Relaxed structures: TiO2

In TiO2, a fraction x of the Ti atoms was replaced by Zr. Every composition used one cell of 12 atoms with 4 of these sites, and the atoms and the lattice relaxed.

ZrTi3O8 (Cm), relaxed in HSE06 (VASP):
{"group": "Cm", "cell": {"a": 12.477, "b": 3.794, "c": 6.654, "beta": 107.06}, "sites": [["O", "2a", 0.0536, 0, 0.8667], ["O", "2a", 0.1301, 0, 0.5247], ["O", "2a", 0.1505, 0.5, 0.2161], ["O", "2a", 0.2361, 0.5, 0.8452], ["O", "2a", 0.2675, 0, 0.1496], ["O", "2a", 0.3584, 0, 0.7864], ["O", "2a", 0.3682, 0.5, 0.4923], ["O", "2a", 0.433, 0.5, 0.116], ["Ti", "2a", 0.1968, 0, 0.792], ["Ti", "2a", 0.3088, 0.5, 0.216], ["Ti", "2a", 0.3966, 0.5, 0.7832], ["Zr", "2a", 0.1004, 0, 0.2118]]}

ZrTi3O8 (Cm), relaxed in PBEsol (Quantum ESPRESSO):
{"group": "Cm", "cell": {"a": 12.47, "b": 3.798, "c": 6.652, "beta": 107.07}, "sites": [["O", "2a", 0.0539, 0, 0.8657], ["O", "2a", 0.1301, 0, 0.5237], ["O", "2a", 0.15, 0.5, 0.2151], ["O", "2a", 0.2358, 0.5, 0.8466], ["O", "2a", 0.2676, 0, 0.1486], ["O", "2a", 0.3589, 0, 0.7873], ["O", "2a", 0.3679, 0.5, 0.4929], ["O", "2a", 0.4332, 0.5, 0.1159], ["Ti", "2a", 0.1972, 0, 0.7935], ["Ti", "2a", 0.3084, 0.5, 0.215], ["Ti", "2a", 0.3964, 0.5, 0.7843], ["Zr", "2a", 0.1007, 0, 0.2114]]}

ZrTiO4 (Cm), relaxed in HSE06 (VASP):
{"group": "Cm", "cell": {"a": 12.691, "b": 3.857, "c": 6.795, "beta": 106.77}, "sites": [["O", "2a", 0.0491, 0, 0.8693], ["O", "2a", 0.122, 0, 0.5059], ["O", "2a", 0.1496, 0.5, 0.2016], ["O", "2a", 0.2461, 0.5, 0.8473], ["O", "2a", 0.2677, 0, 0.1557], ["O", "2a", 0.3632, 0.5, 0.4959], ["O", "2a", 0.3668, 0, 0.7858], ["O", "2a", 0.4319, 0.5, 0.1226], ["Ti", "2a", 0.3101, 0.5, 0.226], ["Ti", "2a", 0.3979, 0.5, 0.7859], ["Zr", "2a", 0.0989, 0, 0.2108], ["Zr", "2a", 0.1969, 0, 0.7934]]}

ZrTiO4 (Cm), relaxed in r2SCAN (VASP):
{"group": "Cm", "cell": {"a": 12.741, "b": 3.869, "c": 6.819, "beta": 106.8}, "sites": [["O", "2a", 0.0496, 0, 0.869], ["O", "2a", 0.1219, 0, 0.5057], ["O", "2a", 0.1492, 0.5, 0.2011], ["O", "2a", 0.2459, 0.5, 0.8497], ["O", "2a", 0.2679, 0, 0.1552], ["O", "2a", 0.3631, 0.5, 0.4961], ["O", "2a", 0.367, 0, 0.7865], ["O", "2a", 0.4322, 0.5, 0.1223], ["Ti", "2a", 0.3098, 0.5, 0.2242], ["Ti", "2a", 0.3978, 0.5, 0.7859], ["Zr", "2a", 0.0989, 0, 0.2105], ["Zr", "2a", 0.1967, 0, 0.7936]]}

Zr3TiO8 (Cm), relaxed in HSE06 (VASP):
{"group": "Cm", "cell": {"a": 12.985, "b": 3.927, "c": 6.896, "beta": 106.86}, "sites": [["O", "2a", 0.0642, 0, 0.8761], ["O", "2a", 0.135, 0, 0.5253], ["O", "2a", 0.1446, 0.5, 0.2259], ["O", "2a", 0.2332, 0.5, 0.8471], ["O", "2a", 0.2587, 0, 0.1442], ["O", "2a", 0.3486, 0, 0.7898], ["O", "2a", 0.3769, 0.5, 0.4898], ["O", "2a", 0.4424, 0.5, 0.1165], ["Ti", "2a", 0.1915, 0, 0.7858], ["Zr", "2a", 0.1023, 0, 0.2141], ["Zr", "2a", 0.3059, 0.5, 0.2031], ["Zr", "2a", 0.3967, 0.5, 0.7822]]}

Zr3TiO8 (Cm), relaxed in PBEsol (Quantum ESPRESSO):
{"group": "Cm", "cell": {"a": 12.968, "b": 3.926, "c": 6.89, "beta": 106.9}, "sites": [["O", "2a", 0.0639, 0, 0.8756], ["O", "2a", 0.1347, 0, 0.5239], ["O", "2a", 0.1446, 0.5, 0.2263], ["O", "2a", 0.233, 0.5, 0.8472], ["O", "2a", 0.2588, 0, 0.1429], ["O", "2a", 0.3489, 0, 0.7901], ["O", "2a", 0.3776, 0.5, 0.4903], ["O", "2a", 0.4423, 0.5, 0.1168], ["Ti", "2a", 0.1916, 0, 0.7868], ["Zr", "2a", 0.1025, 0, 0.2139], ["Zr", "2a", 0.3057, 0.5, 0.2032], ["Zr", "2a", 0.3964, 0.5, 0.783]]}

Zr3TiO8 (Cm), relaxed in r2SCAN (VASP):
{"group": "Cm", "cell": {"a": 13.023, "b": 3.937, "c": 6.925, "beta": 106.93}, "sites": [["O", "2a", 0.064, 0, 0.8757], ["O", "2a", 0.1346, 0, 0.5244], ["O", "2a", 0.1445, 0.5, 0.2253], ["O", "2a", 0.2329, 0.5, 0.8473], ["O", "2a", 0.2588, 0, 0.1427], ["O", "2a", 0.3489, 0, 0.7902], ["O", "2a", 0.3772, 0.5, 0.4898], ["O", "2a", 0.4424, 0.5, 0.1166], ["Ti", "2a", 0.1915, 0, 0.7873], ["Zr", "2a", 0.1023, 0, 0.2156], ["Zr", "2a", 0.306, 0.5, 0.203], ["Zr", "2a", 0.3969, 0.5, 0.7821]]}

ZrO2 (C2/m), relaxed in HSE06 (VASP):
{"group": "C2/m", "cell": {"a": 13.239, "b": 3.978, "c": 7.034, "beta": 107.13}, "sites": [["O", "4i", 0.0588, 0, 0.8783], ["O", "4i", 0.1297, 0, 0.5044], ["O", "4i", 0.1445, 0.5, 0.2101], ["O", "4i", 0.2399, 0.5, 0.8539], ["Zr", "4i", 0.1011, 0, 0.2115], ["Zr", "4i", 0.1926, 0, 0.7875]]}
